Crystal record: Cr3O (P-31c)

Cr3O was built from Mo3O (P-31c; itself made from Ti3O by substitution) by replacing Mo by Cr.

Method
PBEsol: plane-wave DFT (Quantum ESPRESSO), gave the structure
PET-OMAD-S: machine-learned potential, relaxed for itself

Computing times, on virtual CPUs of a shared server
Method | k-points | One run
PBEsol (Quantum ESPRESSO) | 7×7×3 | 2.2 min on 8 CPUs
PET-OMAD-S | n/a | under 1 s on 1 CPU
One run is the wall time to compute the 16-atom cell from scratch, at fixed geometry with those k-points, plus any analysis of its bands, orbitals and charges, which differs between methods.

A machine-learned potential finds that this structure, once disturbed, distorts and gains at least 7 meV per atom. The density of states is a broadened average over interpolated bands, and can be 20% or more from the value at the Fermi level itself. The properties listed below are for a state with no moment on Cr.

Structure
data_Cr3O
_symmetry_space_group_name_H-M 'P-31c'
_symmetry_Int_Tables_number 163
_cell_length_a 4.541
_cell_length_b 4.541
_cell_length_c 8.906
_cell_angle_alpha 90
_cell_angle_beta 90
_cell_angle_gamma 120
loop_
_atom_site_label
_atom_site_fract_x
_atom_site_fract_y
_atom_site_fract_z
O1 0.6667 0.3333 0.25
O2 0 0 0.25
Cr1 0.0254 0.3631 0.1143

Properties
Property | Method and value
Formation energy (eV/atom) | PBEsol gives −0.447
Volume per atom (Å³) | PBEsol gives 9.94, PET-OMAD-S gives 9.94
Density of states within 0.4 eV of E_F (states/eV per atom) | PBEsol gives 1.12

It has no band gap in PBEsol, and the states at the Fermi level are mainly Cr d.

Stability
At 0 K, PET-OMAD-S finds it unstable, with imaginary vibration at the zone centre (down to 75i cm⁻¹).